Relaxed structures: In5PAs3Sb

Films of In5PAs3Sb were cut with (010) or (100) faces. Each has the bulk's composition, and bare surfaces. Indices refer to the conventional cell of the ordered crystal (Imm2). On the tetragonal axes of the simpler crystal in which P and As aren't told apart, (010) is of the type {100} and (100) is of the type {100}. The in-plane lattice was held at the bulk's, and all atoms relaxed.

In5PAs3Sb (Imm2), relaxed in PBEsol:
{"group": "Imm2", "cell": {"a": 4.343, "b": 4.343, "c": 30.552}, "sites": [["As", "2a", 0, 0, 0.2036], ["As", "2a", 0, 0, 0.3936], ["As", "2a", 0, 0, 0.6051], ["In", "2b", 0, 0.5, 0.1544], ["In", "2b", 0, 0.5, 0.3443], ["In", "2b", 0, 0.5, 0.5557], ["In", "2b", 0, 0.5, 0.7527], ["In", "2b", 0, 0.5, 0.9428], ["P", "2a", 0, 0, 0.7985], ["Sb", "2a", 0, 0, 0.9993]]}

The (010) surface of In5PAs3Sb (Imm2), 8.7 Å film, relaxed in r2SCAN:
40
Lattice="30.723 0 0 0 4.3588 0 0 0 19.5046" pbc="T T F"
As 27.584 2.18 5.993
Sb 15.201 2.18 6.093
P 21.423 2.181 6.156
As 3.561 2.181 6.338
As 9.131 2.18 6.521
In 26.327 0.001 6.757
In 2.22 0.001 6.933
In 20.271 0.001 6.851
In 13.867 0.001 7.175
In 7.896 0.001 7.321
In 22.836 2.181 8.289
In 28.937 2.18 8.272
In 16.792 2.181 8.448
As 24.354 0.001 8.468
As 18.329 0.001 8.61
Sb 30.676 0.001 8.576
In 4.629 2.181 8.769
In 10.499 2.181 8.793
P 6.035 0.001 9.032
As 12.023 0.001 9.02
P 21.396 2.181 10.473
As 27.385 2.181 10.484
In 19.99 0.001 10.736
In 25.861 0.001 10.712
As 2.968 2.181 10.895
Sb 15.314 2.181 10.928
As 8.992 2.181 11.036
In 1.43 0.001 11.056
In 7.475 0.001 11.215
In 13.576 0.001 11.232
In 23.258 2.181 12.184
In 29.229 2.181 12.33
In 17.582 2.181 12.571
In 4.909 2.181 12.654
In 10.966 2.181 12.748
As 24.493 0.001 12.984
As 18.923 0.001 13.167
P 6.061 0.001 13.349
Sb 30.563 0.001 13.412
As 12.222 0.001 13.512

The (010) surface of In5PAs3Sb (Imm2), 8.7 Å film, relaxed in PBEsol:
40
Lattice="30.5521 0 0 0 4.343 0 0 0 19.5046" pbc="T T F"
As 27.446 2.172 5.989
Sb 15.108 2.172 6.095
P 21.308 2.173 6.148
As 3.552 2.173 6.356
As 9.076 2.172 6.529
In 26.198 0.001 6.78
In 20.166 0.001 6.869
In 2.217 0.001 6.978
In 13.799 0.001 7.206
In 7.855 0.001 7.361
In 22.705 2.172 8.283
In 28.775 2.172 8.273
In 16.686 2.173 8.44
As 24.216 0.001 8.472
As 18.216 0.001 8.607
Sb 30.5 0.001 8.6
In 4.597 2.173 8.788
In 10.434 2.172 8.799
As 11.95 0.001 9.037
P 5.992 0.001 9.056
P 21.268 2.173 10.448
As 27.226 2.173 10.467
In 19.873 0.001 10.717
In 25.71 0.001 10.706
As 2.94 2.173 10.898
Sb 15.224 2.173 10.905
As 8.94 2.173 11.033
In 1.41 0.001 11.064
In 7.429 0.001 11.222
In 13.499 0.002 11.232
In 23.131 2.173 12.144
In 29.075 2.173 12.299
In 17.493 2.173 12.527
In 4.89 2.173 12.635
In 10.922 2.173 12.724
As 24.353 0.002 12.975
As 18.828 0.001 13.148
P 6.032 0.001 13.356
Sb 30.384 0.002 13.41
As 12.17 0.002 13.515

The (100) surface of In5PAs3Sb (Imm2), 8.7 Å film, relaxed in r2SCAN:
40
Lattice="4.3588 0 0 0 30.723 0 0 0 19.5043" pbc="T T F"
As 2.181 3.379 6.148
Sb 2.181 15.331 6.128
As 2.181 27.398 6.096
As 2.181 9.143 6.324
P 2.18 21.455 6.379
In 0.001 28.699 6.775
In 0.002 4.571 7.01
In 0.001 22.648 6.997
In 0.001 10.388 7.113
In 0.001 16.73 7.126
In 2.181 1.892 8.342
In 2.181 26.174 8.45
Sb 0.001 0.142 8.547
In 2.181 7.786 8.604
In 2.181 13.883 8.574
In 2.181 20.188 8.603
As 0.001 24.659 8.669
P 0.001 6.369 8.787
As 0.001 12.357 8.839
As 0.001 18.676 8.863
As 2.181 3.314 10.641
P 2.181 21.731 10.718
As 2.181 27.718 10.665
As 2.181 9.298 10.835
In 0.001 4.827 10.901
In 0.001 23.148 10.901
In 0.001 29.245 10.93
Sb 2.18 15.504 10.957
In 0.001 10.812 11.055
In 0.001 17.254 11.162
In 2.181 1.368 12.378
In 2.181 25.75 12.391
In 2.181 7.286 12.508
In 2.18 19.933 12.494
In 2.181 13.338 12.729
P 0.001 6.093 13.125
As 0.001 24.504 13.18
As 0.001 12.036 13.409
As 0.001 18.74 13.356
Sb 0.001 30.693 13.377

The (100) surface of In5PAs3Sb (Imm2), 8.7 Å film, relaxed in PBEsol:
40
Lattice="4.3432 0 0 0 30.5521 0 0 0 19.5043" pbc="T T F"
Sb 2.173 15.248 6.096
As 2.173 27.261 6.122
As 2.173 3.338 6.179
As 2.173 9.058 6.323
P 2.173 21.356 6.367
In 0.001 28.55 6.836
In 0.001 22.536 7.018
In 0.002 4.522 7.061
In 0.001 10.3 7.128
In 0.001 16.627 7.122
In 2.173 1.884 8.384
In 2.173 13.807 8.531
In 2.173 26.048 8.473
Sb 0.001 0.146 8.61
In 2.173 7.735 8.613
In 2.173 20.087 8.579
As 0.001 24.539 8.688
P 0.001 6.331 8.814
As 0.001 12.291 8.816
As 0.001 18.58 8.84
As 2.173 3.304 10.664
P 2.173 21.607 10.69
As 2.173 27.568 10.688
As 2.173 9.262 10.816
In 0.001 4.811 10.925
Sb 2.173 15.422 10.894
In 0.001 23.011 10.891
In 0.001 10.772 11.031
In 0.001 29.083 10.974
In 0.001 17.16 11.121
In 2.173 1.351 12.382
In 2.172 19.798 12.443
In 2.173 25.576 12.377
In 2.173 7.259 12.486
In 2.173 13.274 12.668
P 0.001 6.08 13.138
As 0.001 24.335 13.181
As 0.001 18.614 13.326
As 0.001 11.985 13.382
Sb 0.001 30.524 13.408
